Relaxed structures: ZnNi2O4

In ZnNi2O4, the spins of the Ni atoms were started parallel, alternating in sign from one plane of Ni to the next, or absent. Indices refer to the conventional cell of the ordered crystal (Fd-3m). The atoms, the lattice and the sizes of the moments relaxed in each state.

ZnNi2O4 (Fd-3m), spins ferromagnetic, unstable to distortion according to a learned potential, relaxed in PBE (VASP):
{"group": "Fd-3m", "origin": 2, "cell": {"a": 8.281}, "sites": [["Ni", "16c", 0, 0, 0], ["O", "32e", 0.0136, 0.0136, 0.2364], ["Zn", "8b", 0.125, 0.125, 0.625]]}

ZnNi2O4 (started in Fd-3m), spins alternating (001) planes, relaxed in PBE (VASP):
{"group": "Imma", "cell": {"a": 5.926, "b": 5.927, "c": 8.086}, "sites": [["Ni", "4a", 0, 0, 0], ["Ni", "4c", 0.25, 0.25, 0.25], ["O", "8h", 0, 0.0285, 0.2379], ["O", "8i", 0.2215, 0.25, 0.0119], ["Zn", "4e", 0, 0.25, 0.6251]]}

ZnNi2O4 (Fd-3m), no spin, relaxed in PBE (VASP):
{"group": "Fd-3m", "origin": 2, "cell": {"a": 8.279}, "sites": [["Ni", "16c", 0, 0, 0], ["O", "32e", 0.0139, 0.0139, 0.2361], ["Zn", "8b", 0.125, 0.125, 0.625]]}
